Relaxed structures: BaRhSO6

Shear strain was applied to BaRhSO6 between [0001] and [11-20]. The strain is the decrease of the right angle between them, in hundredths of a radian. Indices refer to the conventional cell of the ordered crystal (P312). Only the atoms relaxed in the strained cells.

BaRhSO6 (P312), +0.75% shear strain between [0001] and [11-20], spin-polarized, relaxed in r2SCAN (VASP):
{"group": "C2", "cell": {"a": 4.936, "b": 8.549, "c": 5.703, "beta": 90.43}, "sites": [["Ba", "2a", 0, 0.0023, 0], ["O", "4c", 0.1218, 0.5223, 0.3283], ["O", "4c", 0.1578, 0.7977, 0.3276], ["O", "4c", 0.2269, 0.1762, 0.329], ["Rh", "2b", 0, 0.3375, 0.5], ["S", "2b", 0, 0.6677, 0.5]]}

BaRhSO6 (P312), +0.75% shear strain between [0001] and [11-20], spin-polarized, relaxed in PBEsol (VASP):
{"group": "C2", "cell": {"a": 4.924, "b": 8.529, "c": 5.652, "beta": 90.43}, "sites": [["Ba", "2a", 0, 0.0002, 0], ["O", "4c", 0.1201, 0.5222, 0.3266], ["O", "4c", 0.1544, 0.7995, 0.3269], ["O", "4c", 0.2216, 0.1781, 0.3269], ["Rh", "2b", 0, 0.3335, 0.5], ["S", "2b", 0, 0.6666, 0.5]]}

BaRhSO6 (P312), +1.5% shear strain between [0001] and [11-20], spin-polarized, relaxed in r2SCAN (VASP):
{"group": "C2", "cell": {"a": 4.936, "b": 8.549, "c": 5.703, "beta": 90.86}, "sites": [["Ba", "2a", 0, 0.0023, 0], ["O", "4c", 0.1205, 0.5223, 0.3281], ["O", "4c", 0.1562, 0.7977, 0.3277], ["O", "4c", 0.2255, 0.1763, 0.329], ["Rh", "2b", 0, 0.3374, 0.5], ["S", "2b", 0, 0.6677, 0.5]]}

BaRhSO6 (P312), +1.5% shear strain between [0001] and [11-20], spin-polarized, relaxed in PBEsol (VASP):
{"group": "C2", "cell": {"a": 4.925, "b": 8.529, "c": 5.652, "beta": 90.86}, "sites": [["Ba", "2a", 0, 0.0004, 0], ["O", "4c", 0.1187, 0.5222, 0.3263], ["O", "4c", 0.153, 0.7995, 0.3269], ["O", "4c", 0.2203, 0.178, 0.3271], ["Rh", "2b", 0, 0.3337, 0.5], ["S", "2b", 0, 0.6666, 0.5]]}

BaRhSO6 (P312), +2.25% shear strain between [0001] and [11-20], spin-polarized, relaxed in r2SCAN (VASP):
{"group": "C2", "cell": {"a": 4.936, "b": 8.549, "c": 5.704, "beta": 91.29}, "sites": [["Ba", "2a", 0, 0.0023, 0], ["O", "4c", 0.1191, 0.5222, 0.3279], ["O", "4c", 0.1547, 0.7977, 0.3278], ["O", "4c", 0.2242, 0.1764, 0.3291], ["Rh", "2b", 0, 0.3375, 0.5], ["S", "2b", 0, 0.6677, 0.5]]}

BaRhSO6 (P312), +2.25% shear strain between [0001] and [11-20], spin-polarized, relaxed in PBEsol (VASP):
{"group": "C2", "cell": {"a": 4.925, "b": 8.529, "c": 5.652, "beta": 91.29}, "sites": [["Ba", "2a", 0, 0.0005, 0], ["O", "4c", 0.1174, 0.5221, 0.3261], ["O", "4c", 0.1515, 0.7995, 0.327], ["O", "4c", 0.219, 0.178, 0.3272], ["Rh", "2b", 0, 0.3337, 0.5], ["S", "2b", 0, 0.6666, 0.5]]}
